Relaxed structures from a DFT study of Cu on Si's site in SiO2 (P3221)

They can include metastable forms and reference structures, such as a clean host or a free molecule. Learned potentials proposed many of the starting structures, and made any amorphous part.

A periodic cell (CuO48Si23, charge -3), relaxed in r2SCAN:
72
Lattice="-4.9196 -8.521 0 -9.8392 0 0 0 0 -10.8317" pbc="T T T"
Si -13.381 -6.255 -10.792
Si -8.512 -6.261 -10.775
Si -6.136 -1.989 -10.704
O -11.902 -6.153 -10.194
O -9.519 -1.842 -10.194
O -4.62 -1.764 -10.18
O -7.065 -5.926 -10.145
O -2.185 -2.583 -9.753
O -9.45 -6.797 -9.623
O -4.624 -6.504 -9.64
O -7.149 -2.57 -9.609
Si -10.992 -6.9 -9.004
Si -3.595 -2.242 -9.036
O -11.22 -8.464 -8.893
Si -6.051 -6.34 -8.938
Si -8.623 -2.373 -8.895
O -9.197 -3.902 -8.579
O -6.519 -7.761 -8.342
O -4.115 -3.574 -8.302
O -3.394 -1.083 -7.946
O -10.891 -5.749 -7.803
O -6.089 -5.178 -7.812
Cu -12.602 -8.207 -7.603
O -8.761 -1.502 -7.622
Si -10.025 -4.485 -7.321
Si -2.461 0 -7.218
Si -5.136 -4.048 -7.12
O -13.843 -7.037 -6.759
O -10.982 -3.351 -6.635
O -6.014 -2.808 -6.618
O -8.303 -7.452 -6.455
O -9.007 -4.946 -6.128
O -1.557 -0.752 -6.126
O -4.301 -4.625 -5.861
O -6.616 -0.264 -5.739
Si -3.752 -6.148 -5.511
Si -10.948 -2.176 -5.521
Si -8.527 -6.284 -5.38
Si -6.103 -1.685 -5.409
O -12.094 -5.961 -4.856
O -9.533 -2.014 -4.798
O -4.569 -1.67 -4.781
O -7.142 -5.958 -4.615
O -9.606 -6.767 -4.284
O -2.162 -2.572 -4.336
O -4.615 -6.65 -4.193
O -6.981 -2.46 -4.216
Si -11.096 -6.493 -3.722
Si -3.594 -2.247 -3.666
Si -8.463 -2.289 -3.643
Si -6.051 -6.463 -3.535
O -6.524 -7.88 -2.921
O -11.599 -7.775 -2.889
O -8.881 -3.662 -2.886
O -4.179 -3.569 -2.948
O -10.932 -5.303 -2.611
O -8.547 -1.085 -2.55
O -3.437 -1.145 -2.474
O -5.974 -5.391 -2.329
Si -9.96 -4.275 -1.854
Si -7.604 -0.004 -1.808
Si -2.546 -0.004 -1.782
Si -5.013 -4.23 -1.738
O -10.888 -3.106 -1.237
O -13.477 -7.456 -1.056
O -8.38 -7.381 -1.123
O -5.964 -3.185 -0.992
O -9.122 -4.957 -0.667
O -3.926 -4.872 -0.72
O -6.644 -0.73 -0.746
O -1.633 -0.642 -0.617
Si -10.955 -2.049 -0.011

A periodic cell (CuO48Si23, charge -1, atomic moments summing to 1.8 μB), relaxed in r2SCAN:
72
Lattice="-4.9196 -8.521 0 -9.8392 0 0 0 0 -10.8317" pbc="T T T"
Si -8.516 -6.264 -10.807
Si -13.428 -6.23 -10.816
Si -6.116 -2.027 -10.815
O -11.96 -6.011 -10.196
O -9.51 -1.829 -10.191
O -4.649 -1.78 -10.191
O -7.085 -5.966 -10.125
O -9.524 -6.827 -9.688
O -7.098 -2.616 -9.682
O -2.169 -2.513 -9.72
O -4.616 -6.645 -9.646
Si -11.009 -6.68 -9.045
Si -6.052 -6.415 -8.962
Si -8.565 -2.446 -9.012
Si -3.609 -2.243 -9.048
O -11.542 -8.134 -8.642
O -9.167 -3.895 -8.56
O -6.535 -7.814 -8.326
O -4.092 -3.606 -8.339
O -3.497 -1.087 -7.933
O -10.928 -5.64 -7.792
O -6.012 -5.274 -7.812
O -8.576 -1.541 -7.711
Si -10.015 -4.414 -7.28
Si -5.092 -4.108 -7.164
Cu -7.738 0 -7.222
Si -2.552 0 -7.221
O -13.507 -6.989 -6.727
O -10.934 -3.244 -6.635
O -6.004 -2.882 -6.648
O -8.414 -7.43 -6.512
O -9.017 -4.914 -6.103
O -1.619 -0.707 -6.114
O -4.244 -4.629 -5.885
O -6.618 -0.387 -5.805
Si -10.972 -2.107 -5.481
Si -8.528 -6.276 -5.395
Si -3.647 -6.078 -5.43
Si -6.088 -1.841 -5.398
O -12.017 -5.914 -4.765
O -9.536 -1.878 -4.798
O -4.603 -1.694 -4.751
O -7.088 -6.005 -4.724
O -9.565 -6.74 -4.25
O -2.165 -2.559 -4.318
O -4.591 -6.689 -4.247
O -7.039 -2.508 -4.248
Si -11.033 -6.494 -3.628
Si -6.046 -6.506 -3.597
Si -8.507 -2.289 -3.628
Si -3.595 -2.259 -3.635
O -6.536 -7.913 -2.978
O -4.141 -3.627 -2.98
O -11.555 -7.856 -2.943
O -8.988 -3.671 -2.942
O -10.928 -5.386 -2.45
O -8.5 -1.125 -2.496
O -5.988 -5.415 -2.407
O -3.459 -1.161 -2.449
Si -12.491 -8.52 -1.806
Si -9.97 -4.269 -1.807
Si -5.051 -4.249 -1.805
Si -2.546 0 -1.805
O -8.382 -7.363 -1.161
O -10.905 -3.102 -1.203
O -6.007 -3.126 -1.168
O -13.418 -7.389 -1.119
O -4.075 -4.847 -0.664
O -6.645 -0.663 -0.662
O -9.065 -4.898 -0.63
O -1.615 -0.606 -0.632
Si -10.963 -2.012 -0.013

A periodic cell (CuO48Si23, charge +1, atomic moments summing to 3.6 μB), relaxed in r2SCAN:
72
Lattice="-4.9196 -8.521 0 -9.8392 0 0 0 0 -10.8317" pbc="T T T"
Si -3.632 -6.253 -10.818
O -11.98 -6.033 -10.222
O -7.037 -5.986 -10.187
O -9.545 -1.773 -10.171
O -4.643 -1.761 -10.192
O -9.485 -6.739 -9.682
O -7.088 -2.556 -9.669
O -2.172 -2.511 -9.682
O -4.593 -6.728 -9.609
Si -10.96 -6.542 -9.088
Si -8.563 -2.404 -9.067
Si -6.066 -6.487 -8.993
Si -3.626 -2.25 -9.036
O -11.457 -8.036 -8.594
O -6.588 -7.871 -8.359
O -9.12 -3.785 -8.443
O -4.142 -3.631 -8.377
O -3.55 -1.127 -7.881
O -10.953 -5.531 -7.827
O -6.028 -5.359 -7.824
O -8.571 -1.432 -7.727
Si -10.033 -4.344 -7.21
Si -5.106 -4.189 -7.215
Cu -7.579 -0.016 -7.217
Si -2.604 -0.006 -7.215
O -13.485 -7.115 -6.695
O -10.953 -3.174 -6.598
O -6.027 -2.998 -6.607
O -8.471 -7.408 -6.547
O -9.069 -4.907 -6.051
O -1.664 -0.657 -6.073
O -4.187 -4.751 -5.987
O -6.563 -0.491 -5.805
Si -8.546 -6.285 -5.392
Si -3.636 -6.132 -5.361
Si -10.986 -2.042 -5.434
Si -6.043 -1.988 -5.343
O -12.002 -5.987 -4.755
O -7.09 -6.021 -4.752
O -9.514 -1.804 -4.817
O -4.569 -1.791 -4.746
O -4.623 -6.762 -4.261
O -9.557 -6.774 -4.231
O -7.062 -2.504 -4.21
O -2.119 -2.535 -4.238
Si -11.007 -6.525 -3.581
Si -6.089 -6.536 -3.597
Si -8.551 -2.276 -3.61
Si -3.565 -2.29 -3.575
O -6.579 -7.936 -2.982
O -9.059 -3.669 -2.986
O -4.11 -3.674 -2.953
O -11.563 -7.898 -2.949
O -8.515 -1.146 -2.455
O -10.936 -5.412 -2.413
O -5.987 -5.428 -2.43
O -3.517 -1.17 -2.412
Si -9.988 -4.26 -1.804
Si -5.069 -4.265 -1.791
Si -7.586 -0.004 -1.794
Si -2.593 0 -1.798
O -8.429 -7.343 -1.188
O -10.91 -3.094 -1.177
O -6.021 -3.113 -1.186
O -13.439 -7.38 -1.144
O -4.148 -4.86 -0.605
O -9.037 -4.847 -0.634
O -6.66 -0.633 -0.625
O -1.665 -0.591 -0.613
Si -8.484 -6.231 -0.019
Si -6.095 -2.01 -0.008
Si -1.171 -1.993 -0.003

A periodic cell (CuO48Si23, charge -2, atomic moments summing to 0.9 μB), relaxed in r2SCAN:
72
Lattice="-4.9196 -8.521 0 -9.8392 0 0 0 0 -10.8317" pbc="T T T"
Si -8.514 -6.279 -10.789
Si -13.408 -6.21 -10.812
Si -10.941 -2.01 -10.82
Si -6.131 -2.042 -10.807
O -11.938 -5.913 -10.235
O -4.658 -1.8 -10.188
O -7.096 -5.966 -10.09
O -9.506 -1.808 -10.146
O -9.543 -6.863 -9.714
O -7.115 -2.642 -9.692
O -2.175 -2.506 -9.723
O -4.614 -6.585 -9.648
Si -11.058 -6.724 -9.093
Si -8.563 -2.462 -8.964
Si -3.611 -2.238 -9.043
Si -6.032 -6.375 -8.933
O -11.701 -8.121 -8.81
O -9.193 -3.939 -8.614
O -6.501 -7.781 -8.296
O -4.083 -3.583 -8.302
O -3.477 -1.057 -7.96
O -10.91 -5.7 -7.816
O -6.02 -5.221 -7.795
O -8.558 -1.674 -7.615
Si -10.018 -4.46 -7.322
Cu -7.841 0 -7.221
Si -2.522 0 -7.221
Si -5.096 -4.062 -7.121
O -13.489 -6.852 -6.825
O -10.94 -3.297 -6.651
O -5.987 -2.823 -6.624
O -8.396 -7.461 -6.486
O -9.007 -4.937 -6.139
O -1.588 -0.743 -6.142
O -4.27 -4.583 -5.829
O -6.77 -0.396 -5.637
Si -3.645 -6.063 -5.478
Si -10.952 -2.148 -5.51
Si -8.53 -6.282 -5.4
Si -6.133 -1.796 -5.35
O -12.033 -5.887 -4.756
O -9.532 -1.94 -4.797
O -7.093 -6.013 -4.722
O -4.618 -1.661 -4.728
O -2.171 -2.561 -4.351
O -9.574 -6.721 -4.253
O -4.586 -6.711 -4.292
O -7.016 -2.602 -4.207
Si -3.59 -2.246 -3.653
Si -11.048 -6.478 -3.637
Si -6.023 -6.509 -3.621
Si -8.486 -2.308 -3.63
O -6.502 -7.911 -2.977
O -4.127 -3.605 -2.974
O -11.545 -7.824 -2.91
O -8.981 -3.67 -2.914
O -10.934 -5.365 -2.459
O -3.416 -1.158 -2.456
O -8.492 -1.11 -2.528
O -5.966 -5.412 -2.438
Si -12.487 -8.519 -1.806
Si -9.965 -4.276 -1.793
Si -5.046 -4.243 -1.819
Si -2.51 -0.001 -1.805
O -8.341 -7.367 -1.154
O -10.881 -3.105 -1.173
O -6.013 -3.146 -1.161
O -13.41 -7.403 -1.087
O -4.07 -4.847 -0.691
O -6.635 -0.695 -0.695
O -9.053 -4.922 -0.637
O -1.58 -0.607 -0.632

A periodic cell (CuO48Si23, atomic moments summing to 2.7 μB), relaxed in r2SCAN:
72
Lattice="-4.9196 -8.521 0 -9.8392 0 0 0 0 -10.8317" pbc="T T T"
Si -3.606 -6.244 -10.825
Si -6.1 -2.009 -10.821
O -11.966 -6.015 -10.22
O -7.054 -5.983 -10.179
O -9.528 -1.766 -10.179
O -4.637 -1.772 -10.192
O -9.5 -6.772 -9.691
O -2.163 -2.512 -9.703
O -4.599 -6.701 -9.638
O -7.093 -2.523 -9.649
Si -10.977 -6.582 -9.072
Si -6.057 -6.464 -8.994
Si -8.566 -2.353 -9.021
Si -3.61 -2.252 -9.041
O -11.467 -8.059 -8.592
O -9.128 -3.772 -8.476
O -6.568 -7.852 -8.358
O -4.113 -3.626 -8.361
O -3.521 -1.115 -7.901
O -10.929 -5.54 -7.834
O -6.025 -5.327 -7.838
O -8.607 -1.416 -7.69
Si -7.502 -8.519 -7.222
Si -10.018 -4.344 -7.241
Si -5.092 -4.175 -7.2
Cu -7.599 -0.007 -7.223
O -13.516 -7.107 -6.756
O -10.95 -3.189 -6.607
O -6.004 -2.976 -6.613
O -8.442 -7.4 -6.546
O -9.044 -4.895 -6.077
O -1.653 -0.667 -6.081
O -4.205 -4.751 -5.964
O -6.561 -0.461 -5.835
Si -8.531 -6.268 -5.401
Si -3.642 -6.171 -5.425
Si -10.979 -2.055 -5.448
Si -6.057 -1.938 -5.371
O -12.011 -6.004 -4.792
O -9.52 -1.823 -4.806
O -7.082 -6.006 -4.745
O -4.583 -1.747 -4.747
O -4.609 -6.76 -4.269
O -2.136 -2.538 -4.263
O -9.553 -6.753 -4.248
O -7.047 -2.514 -4.227
Si -11.016 -6.515 -3.619
Si -6.063 -6.529 -3.607
Si -8.524 -2.278 -3.62
Si -3.581 -2.276 -3.596
O -11.539 -7.887 -2.955
O -6.568 -7.931 -2.992
O -9.032 -3.666 -2.976
O -4.137 -3.651 -2.966
O -10.945 -5.388 -2.457
O -8.492 -1.139 -2.47
O -5.981 -5.432 -2.423
O -3.497 -1.171 -2.417
Si -7.496 -8.519 -1.806
Si -9.988 -4.259 -1.817
Si -5.069 -4.261 -1.794
Si -7.562 0 -1.805
O -8.416 -7.347 -1.192
O -10.902 -3.086 -1.194
O -6.026 -3.13 -1.157
O -13.414 -7.379 -1.147
O -9.061 -4.87 -0.642
O -4.117 -4.855 -0.633
O -6.631 -0.636 -0.646
O -1.647 -0.587 -0.623
Si -8.5 -6.243 -0.013
Si -10.983 -1.99 -0.009

A periodic cell (CuO48Si23, charge -3), relaxed in r2SCAN:
72
Lattice="-4.9196 -8.521 0 -9.8392 0 0 0 0 -10.8317" pbc="T T T"
Si -13.384 -6.251 -10.804
Si -8.496 -6.293 -10.774
Si -10.926 -2.032 -10.825
Si -6.127 -2.016 -10.744
O -11.909 -6.004 -10.233
O -9.502 -1.771 -10.166
O -4.633 -1.793 -10.163
O -7.046 -5.998 -10.143
O -4.611 -6.636 -9.677
O -2.168 -2.537 -9.733
O -9.489 -6.802 -9.64
O -7.131 -2.52 -9.611
Si -11.025 -6.757 -9.032
Si -3.594 -2.271 -9.023
Si -6.011 -6.422 -8.928
Si -8.594 -2.307 -8.877
O -11.584 -8.149 -8.657
O -9.178 -3.841 -8.59
O -6.565 -7.829 -8.362
O -4.078 -3.631 -8.32
O -6.088 -5.2 -7.867
O -3.443 -1.128 -7.904
O -10.942 -5.62 -7.835
O -8.734 -1.489 -7.57
Si -10.016 -4.41 -7.333
Si -2.509 -0.019 -7.211
Si -5.095 -4.13 -7.139
O -4.272 -6.925 -6.97
Cu -12.776 -8.249 -6.786
O -10.944 -3.279 -6.615
O -5.983 -2.889 -6.628
O -8.362 -7.446 -6.498
O -9.001 -4.924 -6.162
O -1.603 -0.724 -6.08
O -4.253 -4.684 -5.877
O -6.441 -0.351 -5.702
Si -3.745 -6.267 -5.612
Si -10.909 -2.124 -5.487
Si -8.53 -6.268 -5.421
Si -6.022 -1.811 -5.398
O -12.106 -5.987 -4.865
O -9.483 -1.92 -4.788
O -4.497 -1.794 -4.79
O -7.118 -5.978 -4.696
O -4.618 -6.762 -4.28
O -9.589 -6.712 -4.293
O -2.069 -2.572 -4.27
O -6.957 -2.526 -4.221
Si -11.089 -6.481 -3.733
Si -6.036 -6.496 -3.613
Si -8.432 -2.295 -3.637
Si -3.525 -2.292 -3.637
O -6.55 -7.876 -2.949
O -11.528 -7.804 -2.917
O -8.917 -3.663 -2.921
O -4.101 -3.605 -2.909
O -10.948 -5.309 -2.595
O -3.443 -1.154 -2.477
O -8.453 -1.118 -2.516
O -5.953 -5.394 -2.428
Si -12.449 -8.517 -1.811
Si -9.95 -4.293 -1.849
Si -5.031 -4.248 -1.766
Si -2.54 -0.014 -1.796
O -10.849 -3.131 -1.18
O -13.398 -7.418 -1.107
O -8.392 -7.429 -1.107
O -6.003 -3.179 -1.062
O -9.061 -4.984 -0.701
O -4.031 -4.873 -0.671
O -6.581 -0.689 -0.71
O -1.595 -0.651 -0.659

A periodic cell (CuO108Si53, charge -3), relaxed in r2SCAN:
162
Lattice="7.3794 -4.2605 -10.8317 0 8.521 -10.8317 7.3794 4.2605 10.8317" pbc="T T T"
O 8.274 5.67 -17.54
O 5.719 3.6 -16.9
Si 6.303 2.217 -16.317
O 7.722 2.419 -15.618
O 7.704 6.123 -14.958
Si 8.776 1.986 -14.485
Si 11.078 6.275 -14.548
Si 6.229 6.314 -14.39
O 8.23 0.622 -13.785
O 5.671 4.942 -13.754
O 10.642 4.945 -13.752
O 11.177 7.442 -13.396
O 8.774 3.126 -13.32
O 6.225 7.443 -13.224
Si 9.686 4.273 -12.659
Si 7.305 -0.015 -12.634
Si 4.765 4.27 -12.6
O 6.338 1.095 -11.957
O 8.729 5.391 -11.985
O 3.789 5.329 -11.901
O 8.258 -0.646 -11.498
O 5.756 3.622 -11.496
O 10.597 3.637 -11.475
O 3.272 7.824 -11.549
O 13.048 7.835 -11.519
O 8.154 7.906 -11.466
Si 6.25 2.246 -10.827
Si 8.675 6.515 -10.832
Si 3.713 6.498 -10.744
O 7.706 2.467 -10.173
O 5.229 6.668 -10.201
O 10.141 6.756 -10.199
O 7.702 -2.422 -9.662
O 10.162 1.743 -9.67
O 5.219 1.81 -9.664
O 7.689 6.008 -9.661
O 12.606 5.992 -9.703
O 2.701 5.983 -9.62
Si 6.28 -2.209 -8.974
Si 8.71 1.972 -9.007
Si 3.775 2.058 -8.991
Si 6.221 6.241 -9.014
Si 11.168 6.269 -9.047
Si 1.219 6.218 -8.942
O 3.645 8.707 -8.823
O 10.642 4.894 -8.386
O 8.192 9.154 -8.407
O 13.081 9.187 -8.394
O 8.203 0.612 -8.319
O 5.742 4.864 -8.329
O 8.775 3.129 -7.879
O 6.352 7.365 -7.873
O 11.249 7.4 -7.899
O 6.254 -1.047 -7.847
O 3.823 3.18 -7.836
O 1.049 7.085 -7.672
Cu 2.209 8.879 -7.594
Si 7.211 0.056 -7.153
Si 9.724 4.253 -7.227
Si 4.717 4.368 -7.169
Si 7.255 8.52 -7.24
Si 12.206 8.521 -7.226
O 6.257 1.28 -6.66
O 11.214 1.069 -6.619
O 13.645 5.318 -6.614
O 8.802 5.387 -6.553
O 3.816 5.556 -6.616
O 6.341 9.663 -6.596
O 11.254 9.643 -6.548
O 3.263 -0.635 -6.06
O 0.816 3.644 -6.133
O 10.667 3.591 -6.099
O 8.211 7.9 -6.081
O 5.612 3.718 -5.973
O 8.03 -0.417 -5.851
O 3.283 8.167 -5.765
Si 8.562 -1.956 -5.472
Si 11.15 2.188 -5.46
Si 3.786 -2.01 -5.399
Si 1.325 2.288 -5.446
Si 6.181 2.316 -5.422
Si 8.729 6.529 -5.41
Si 3.75 6.735 -5.441
O 5.308 6.692 -4.856
O 10.065 -1.743 -4.849
O 12.585 2.438 -4.768
O 2.775 2.523 -4.782
O 7.64 2.536 -4.762
O 10.195 6.774 -4.784
O 5.219 -1.729 -4.733
O 5.209 1.729 -4.264
O 10.107 1.729 -4.315
O 12.654 6.001 -4.297
O 5.196 10.331 -4.293
O 10.134 10.278 -4.256
O 2.862 5.979 -4.236
O 7.754 6.024 -4.228
Si 6.244 6.231 -3.665
Si 3.759 1.997 -3.609
Si 8.67 1.997 -3.638
Si 13.629 1.996 -3.618
Si 11.215 6.258 -3.635
Si 8.67 10.508 -3.619
O 3.195 0.624 -2.985
O 13.147 0.61 -2.959
O 5.743 4.846 -3.001
O 10.672 4.883 -2.98
O 8.159 9.115 -2.986
O 8.146 0.647 -2.941
O 8.805 3.126 -2.484
O 13.717 3.13 -2.469
O 6.293 7.334 -2.473
O 11.264 7.362 -2.456
O 8.722 11.633 -2.468
O 3.871 3.102 -2.436
Si 12.151 -0.025 -1.851
Si 2.301 -0.03 -1.798
Si 7.206 0.038 -1.775
Si 4.806 4.268 -1.823
Si 9.735 4.258 -1.819
Si 7.216 8.482 -1.83
O 11.267 1.15 -1.176
O 3.862 5.411 -1.185
O 8.802 5.388 -1.152
O 6.264 9.613 -1.198
O 1.374 1.1 -1.125
O 6.307 1.204 -1.132
O 10.666 3.631 -0.656
O 5.784 3.71 -0.669
O 8.158 7.863 -0.675
Si 1.392 2.24 0.038
Si 6.274 2.338 0.031
Si 11.213 2.259 0
Si 3.768 6.521 -0.015
Si 8.681 6.509 0.011
Si 6.251 10.74 -0.03
O 2.86 2.439 0.639
O 7.792 2.539 0.579
O 5.222 6.782 0.634
O 7.711 10.961 0.563
O 12.649 2.53 0.661
O 10.124 6.765 0.679
O 7.655 5.975 1.143
O 10.204 1.746 1.159
O 5.35 1.929 1.242
Si 3.799 1.746 1.84
Si 8.734 2.004 1.775
Si 6.194 6.206 1.799
O 8.04 8.934 2.222
O 5.629 4.806 2.355
O 10.667 4.917 2.479
O 8.805 3.125 2.939
O 3.849 2.945 3.006
O 6.26 7.247 3.032
Si 4.739 4.149 3.548
Si 7.219 8.471 3.525
Si 9.724 4.263 3.611
O 8.775 5.389 4.259
O 5.758 3.655 4.716
Si 6.216 2.262 5.383
O 7.674 2.485 6.048
O 7.701 6.048 6.55

A periodic cell (CuO108Si53, charge -1, atomic moments summing to 1.8 μB), relaxed in r2SCAN:
162
Lattice="7.3794 -4.2605 -10.8317 0 8.521 -10.8317 7.3794 4.2605 10.8317" pbc="T T T"
O 8.658 5.789 -17.546
O 5.732 3.591 -16.919
Si 6.264 2.2 -16.304
O 7.706 2.431 -15.637
O 7.716 6.1 -15.063
Si 8.719 1.979 -14.465
Si 11.125 6.303 -14.453
Si 6.253 6.284 -14.432
O 8.177 0.613 -13.793
O 5.741 4.884 -13.814
O 10.609 4.924 -13.799
O 8.754 3.124 -13.318
O 11.224 7.394 -13.253
O 6.282 7.388 -13.248
Si 4.8 4.262 -12.657
Si 9.675 4.271 -12.66
Si 7.233 0.001 -12.638
O 6.286 1.138 -11.989
O 3.846 5.391 -12.024
O 8.733 5.406 -12.002
O 8.174 -0.612 -11.48
O 5.729 3.65 -11.484
O 10.608 3.647 -11.491
O 3.225 7.859 -11.472
O 8.167 7.921 -11.47
O 13.118 7.899 -11.461
Si 6.228 2.264 -10.831
Si 3.744 6.479 -10.822
Si 8.681 6.527 -10.84
O 7.692 2.48 -10.196
O 5.209 6.725 -10.19
O 10.143 6.761 -10.201
O 5.216 1.802 -9.66
O 10.151 1.764 -9.674
O 2.754 5.889 -9.697
O 7.683 6.025 -9.675
O 12.605 6.003 -9.694
O 7.706 -2.433 -9.638
Si 6.264 -2.2 -8.97
Si 3.769 2.042 -8.991
Si 8.694 1.994 -9.026
Si 1.29 6.084 -9.025
Si 6.223 6.256 -9.027
Si 11.157 6.268 -9.045
O 3.244 8.97 -8.617
O 8.186 0.624 -8.35
O 5.728 4.874 -8.362
O 10.632 4.893 -8.389
O 8.183 9.149 -8.377
O 13.114 9.19 -8.354
O 8.755 3.131 -7.88
O 6.313 7.385 -7.877
O 11.238 7.402 -7.898
O 6.295 -1.076 -7.804
O 3.826 3.165 -7.83
O 1.285 6.987 -7.725
Si 7.212 0.093 -7.167
Si 4.745 4.336 -7.193
Si 9.703 4.258 -7.231
Cu 2.131 8.521 -7.221
Si 7.241 8.521 -7.221
Si 12.182 8.522 -7.221
O 6.256 1.296 -6.652
O 11.206 1.096 -6.613
O 13.674 5.337 -6.64
O 8.771 5.393 -6.57
O 3.836 5.531 -6.621
O 6.314 9.659 -6.566
O 11.24 9.642 -6.544
O 3.251 -0.631 -6.053
O 0.803 3.637 -6.092
O 10.644 3.612 -6.09
O 8.181 7.893 -6.063
O 5.638 3.734 -5.98
O 8.067 -0.375 -5.876
O 3.248 8.073 -5.827
Si 11.148 2.219 -5.451
Si 3.779 -2.006 -5.397
Si 8.67 -1.824 -5.416
Si 1.314 2.268 -5.417
Si 6.197 2.332 -5.409
Si 8.702 6.516 -5.411
Si 3.754 6.617 -5.408
O 2.771 2.497 -4.768
O 12.595 2.459 -4.783
O 7.66 2.553 -4.759
O 5.248 6.75 -4.777
O 10.168 6.751 -4.782
O 5.227 -1.74 -4.749
O 10.135 -1.632 -4.749
O 5.22 1.752 -4.256
O 10.122 1.75 -4.293
O 12.628 5.976 -4.302
O 5.211 10.318 -4.251
O 2.807 5.976 -4.238
O 7.709 6.015 -4.242
O 10.144 10.281 -4.241
Si 3.765 1.99 -3.599
Si 8.678 2.008 -3.626
Si 13.607 1.998 -3.612
Si 6.235 6.242 -3.618
Si 11.187 6.24 -3.635
Si 8.682 10.516 -3.602
O 3.231 0.614 -2.95
O 8.153 0.632 -2.971
O 13.111 0.612 -2.958
O 5.72 4.857 -2.973
O 10.653 4.867 -2.977
O 8.171 9.122 -2.97
O 13.666 3.126 -2.456
O 11.269 7.361 -2.474
O 3.842 3.109 -2.436
O 8.789 3.112 -2.447
O 6.301 7.349 -2.44
O 8.734 11.639 -2.442
Si 2.296 -0.009 -1.783
Si 7.226 0.018 -1.8
Si 12.179 0.001 -1.786
Si 4.776 4.261 -1.805
Si 9.72 4.261 -1.805
Si 7.226 8.505 -1.809
O 6.301 1.175 -1.171
O 3.842 5.415 -1.176
O 8.789 5.41 -1.162
O 6.285 9.658 -1.193
O 1.375 1.14 -1.128
O 11.268 1.163 -1.139
O 5.716 3.665 -0.634
O 10.652 3.655 -0.631
O 8.151 7.888 -0.637
Si 1.339 2.283 0.022
Si 6.234 2.28 0.01
Si 11.186 2.282 0.024
Si 3.765 6.532 -0.012
Si 8.677 6.513 0.017
Si 6.253 10.761 -0.009
O 2.806 2.546 0.627
O 7.707 2.506 0.632
O 5.219 6.769 0.645
O 7.715 10.948 0.625
O 12.627 2.544 0.691
O 10.122 6.77 0.683
O 5.247 1.77 1.167
O 10.167 1.77 1.171
O 7.659 5.967 1.15
Si 3.752 1.905 1.797
Si 8.702 2.005 1.801
Si 6.196 6.188 1.799
O 8.064 8.895 2.263
O 5.638 4.786 2.369
O 10.647 4.909 2.48
O 3.834 2.991 3.01
O 8.771 3.13 2.959
O 6.254 7.224 3.042
Si 4.744 4.185 3.582
Si 9.703 4.264 3.62
Si 7.21 8.428 3.555
O 8.755 5.392 4.268
O 5.727 3.647 4.752
Si 6.224 2.266 5.417
O 7.685 2.496 6.064
O 7.692 6.042 6.584
